Relaxed structures: B2TaNbO8

One point defect at a time was put into B2TaNbO8: Ta-on-B antisite (site 2 of 2); Nb-on-Ta antisite; Ta-on-Nb antisite. The perfect cell has 48 atoms. Its lattice was held, and the atoms relaxed.

A neutral Ta-on-B antisite (site 2 of 2) in B2TaNbO8 (I-4m2), 48-atom cell, spin-polarized, relaxed in PBE (VASP):
{"group": "I-42m", "cell": {"a": 8.882, "c": 11.038}, "sites": [["B", "2b", 0, 0, 0.5], ["B", "4d", 0, 0.5, 0.25], ["B", "8i", 0.2471, 0.2471, 0.8837], ["Nb", "4c", 0, 0.5, 0], ["Nb", "4e", 0, 0, 0.2653], ["O", "8i", 0.0895, 0.0895, 0.5825], ["O", "8i", 0.1037, 0.1037, 0.1124], ["O", "8i", 0.1556, 0.1556, 0.7938], ["O", "8i", 0.1672, 0.1672, 0.2984], ["O", "16j", 0.0831, 0.4063, 0.6637], ["O", "16j", 0.1555, 0.3322, 0.9696], ["Ta", "2a", 0, 0, 0], ["Ta", "8i", 0.2415, 0.2415, 0.6373]]}

A neutral Nb-on-Ta antisite in B2TaNbO8 (I-4m2), 48-atom cell, relaxed in PBE (VASP):
{"group": "I-42m", "cell": {"a": 8.882, "c": 11.038}, "sites": [["B", "4c", 0, 0.5, 0], ["B", "4e", 0, 0, 0.2498], ["B", "8i", 0.2498, 0.2498, 0.3749], ["Nb", "2a", 0, 0, 0], ["Nb", "8i", 0.2499, 0.2499, 0.1248], ["O", "8i", 0.0889, 0.0889, 0.1619], ["O", "8i", 0.089, 0.089, 0.6621], ["O", "8i", 0.1609, 0.1609, 0.4628], ["O", "8i", 0.1612, 0.1612, 0.9628], ["O", "16j", 0.0889, 0.411, 0.088], ["O", "16j", 0.1609, 0.3388, 0.2871], ["Ta", "2b", 0, 0, 0.5], ["Ta", "4d", 0, 0.5, 0.25]]}

A neutral Ta-on-Nb antisite in B2TaNbO8 (I-4m2), 48-atom cell, relaxed in PBE (VASP):
{"group": "I-42m", "cell": {"a": 8.882, "c": 11.038}, "sites": [["B", "4c", 0, 0.5, 0], ["B", "4e", 0, 0, 0.2498], ["B", "8i", 0.2499, 0.2499, 0.6249], ["Nb", "2a", 0, 0, 0], ["Nb", "4d", 0, 0.5, 0.25], ["O", "8i", 0.0889, 0.0889, 0.8379], ["O", "8i", 0.089, 0.089, 0.3378], ["O", "8i", 0.1609, 0.1609, 0.537], ["O", "8i", 0.1612, 0.1612, 0.037], ["O", "16j", 0.0889, 0.411, 0.9122], ["O", "16j", 0.1609, 0.3388, 0.7129], ["Ta", "2b", 0, 0, 0.5], ["Ta", "8i", 0.2499, 0.2499, 0.8748]]}
